Relaxed structures: BiSb3SeTe5

In BiSb3SeTe5, every Bi atom was replaced by Sc, As or In. Each began in the structure of BiSb3SeTe5, and the atoms and the lattice relaxed within its symmetry.

InSb3SeTe5 (Cm), held on the lattice of BiSb3SeTe5, relaxed in PBE+D3(BJ) (VASP):
{"group": "Cm", "cell": {"a": 15.131, "b": 4.216, "c": 9.601, "beta": 94.71}, "sites": [["In", "2a", 0.267, 0.5, 0.8238], ["Sb", "2a", 0.0282, 0, 0.7855], ["Sb", "2a", 0.2325, 0, 0.1838], ["Sb", "2a", 0.4811, 0.5, 0.2071], ["Se", "2a", 0.3544, 0, 0.995], ["Te", "2a", 0.0738, 0.5, 0.3736], ["Te", "2a", 0.122, 0.5, 0.004], ["Te", "2a", 0.1851, 0, 0.6288], ["Te", "2a", 0.3295, 0.5, 0.3664], ["Te", "2a", 0.4264, 0, 0.6319]]}
